Relaxed structures: Y5Bi4S

One point defect at a time was put into Y5Bi4S: Y vacancy (next to 4 Bi and 2 S); Bi vacancy; S-on-Bi antisite. The perfect cell has 30 atoms. Its lattice was held, and the atoms relaxed.

Y5Bi4S (I4/m), relaxed in PBEsol:
{"group": "I4/m", "cell": {"a": 9.614, "c": 6.135}, "sites": [["Bi", "8h", 0.0919, 0.3042, 0.5], ["S", "2a", 0, 0, 0], ["Y", "2b", 0, 0, 0.5], ["Y", "8h", 0.0989, 0.2801, 0]]}

A neutral Y vacancy (next to 4 Bi and 2 S) in Y5Bi4S (I4/m), 30-atom cell, relaxed in r2SCAN:
{"group": "I4/m", "cell": {"a": 9.746, "c": 18.652}, "sites": [["Bi", "8h", 0.0958, 0.288, 0.5], ["Bi", "16i", 0.0937, 0.3033, 0.1672], ["S", "2a", 0, 0, 0], ["S", "4e", 0, 0, 0.3162], ["Y", "4e", 0, 0, 0.1656], ["Y", "8h", 0.0948, 0.2913, 0], ["Y", "16i", 0.0982, 0.2816, 0.3357]]}

A neutral Y vacancy (next to 4 Bi and 2 S) in Y5Bi4S (I4/m), 30-atom cell, relaxed in PBEsol:
{"group": "I4/m", "cell": {"a": 9.614, "c": 18.405}, "sites": [["Bi", "8h", 0.0935, 0.2836, 0.5], ["Bi", "16i", 0.0915, 0.3051, 0.167], ["S", "2a", 0, 0, 0], ["S", "4e", 0, 0, 0.3164], ["Y", "4e", 0, 0, 0.164], ["Y", "8h", 0.0928, 0.2889, 0], ["Y", "16i", 0.0989, 0.2783, 0.3348]]}

A neutral Bi vacancy in Y5Bi4S (I4/m), 30-atom cell, relaxed in r2SCAN:
29
Lattice="0 9.7461 0 9.7461 0 0 -4.873 4.873 -9.3259" pbc="T T T"
Y 4.903 4.86 -9.244
Y 0.94 7.001 -9.244
Bi 3.947 7.799 -9.244
Y -2.767 8.76 -9.244
S -0.001 9.756 -9.244
Y 2.799 10.714 -9.244
Bi -3.922 11.657 -9.244
Y -0.915 12.441 -9.244
Bi 1.93 13.732 -9.244
Y -0.008 9.745 -6.32
S 4.886 4.881 -6.243
Y -2.129 5.834 -6.168
Bi -0.923 12.712 -6.153
Y 2.105 3.925 -6.141
Bi 0.895 6.798 -6.147
Y 3.919 7.625 -6.134
Bi -2.95 8.828 -6.142
Bi 2.937 10.662 -6.096
Y 5.821 11.881 -6.144
Bi 7.81 5.789 -3.067
Bi 5.768 1.925 -3.015
Y -0.954 2.752 -3.029
Bi 1.923 3.955 -3.021
Y 0.948 7.008 -3.019
Bi 3.95 7.839 -3.009
Y 6.978 8.798 -3.021
Y 2.744 10.707 -2.995
S 0.013 9.754 -2.92
Y 4.865 4.872 -2.843

A neutral Bi vacancy in Y5Bi4S (I4/m), 30-atom cell, relaxed in PBEsol:
29
Lattice="0 9.6141 0 9.6141 0 0 -4.8071 4.8071 -9.2027" pbc="T T T"
Y -4.764 4.789 -9.122
Y 0.925 6.936 -9.122
Bi 3.909 7.701 -9.122
Y -2.685 8.628 -9.122
S 0.001 9.626 -9.122
Y 2.724 10.566 -9.122
Bi -3.882 11.47 -9.122
Y -0.9 12.255 -9.122
Bi 1.902 13.563 -9.122
Y -0.008 9.613 -6.172
Y 2.108 3.863 -6.057
S 4.814 4.814 -6.12
Y -2.13 5.765 -6.092
Bi 0.865 6.687 -6.066
Bi -2.933 8.73 -6.06
Y 5.749 11.754 -6.062
Bi -0.894 12.559 -6.072
Y 3.858 7.489 -6.049
Bi 2.916 10.5 -6.01
Bi 5.672 1.88 -2.975
Y -0.95 2.682 -2.992
Bi 1.875 3.923 -2.981
Bi 7.723 5.693 -3.032
Y 0.942 6.947 -2.979
Bi 3.913 7.752 -2.969
Y 6.915 8.67 -2.984
Y 4.799 4.806 -2.869
S 0.007 9.621 -2.921
Y 2.677 10.572 -2.949

A neutral S-on-Bi antisite in Y5Bi4S (I4/m), 30-atom cell, relaxed in r2SCAN:
30
Lattice="0 9.7461 0 9.7461 0 0 -4.873 4.873 -9.3259" pbc="T T T"
Y -4.749 4.884 -9.244
S -1.98 5.836 -9.244
Y 0.822 6.891 -9.244
Bi 3.896 7.78 -9.244
Y -2.786 8.644 -9.244
S -0.022 9.718 -9.244
Y 2.795 10.702 -9.244
Bi -3.917 11.632 -9.244
Y -1.017 12.765 -9.244
Bi 1.969 13.709 -9.244
Y -0.002 9.747 -6.433
S 4.906 4.881 -6.308
Y -2.102 5.828 -6.301
Y 3.93 7.627 -6.155
Y 5.821 11.874 -6.153
Y 2.126 3.915 -6.148
Bi 0.912 6.804 -6.135
Bi -2.936 8.827 -6.139
Bi 2.936 10.655 -6.077
Bi -0.913 12.697 -6.139
Bi 7.809 5.782 -3.086
Bi 5.785 1.931 -3.028
Y -0.943 2.754 -3.008
Bi 1.937 3.954 -3.024
Y 0.948 7.001 -3.009
Bi 3.96 7.824 -3.023
Y 6.999 8.788 -3.014
S 0.033 9.754 -2.854
Y 2.771 10.701 -2.861
Y 4.871 4.874 -2.729

A neutral S-on-Bi antisite in Y5Bi4S (I4/m), 30-atom cell, relaxed in PBEsol:
30
Lattice="0 9.6141 0 9.6141 0 0 -4.8071 4.8071 -9.2027" pbc="T T T"
Y -4.656 4.82 -9.122
S -1.947 5.751 -9.122
Y 0.76 6.825 -9.122
Bi 3.831 7.679 -9.122
Y -2.73 8.511 -9.122
S -0.037 9.615 -9.122
Y 2.711 10.559 -9.122
Bi -3.884 11.448 -9.122
Y -0.999 12.564 -9.122
Bi 1.943 13.55 -9.122
Y -2.1 5.757 -6.253
Y -0.001 9.616 -6.301
S 4.837 4.813 -6.188
Y 2.141 3.853 -6.066
Y 3.871 7.487 -6.073
Bi -2.917 8.727 -6.056
Y 5.757 11.747 -6.071
Bi -0.875 12.545 -6.052
Bi 0.888 6.692 -6.049
Bi 2.92 10.49 -5.985
Bi 7.727 5.683 -3.056
Bi 5.695 1.885 -2.992
Y -0.936 2.68 -2.968
Bi 1.891 3.92 -2.985
Y 0.95 6.94 -2.97
Bi 3.932 7.738 -2.989
Y 6.948 8.66 -2.976
S 0.03 9.62 -2.854
Y 2.707 10.564 -2.788
Y 4.806 4.809 -2.74
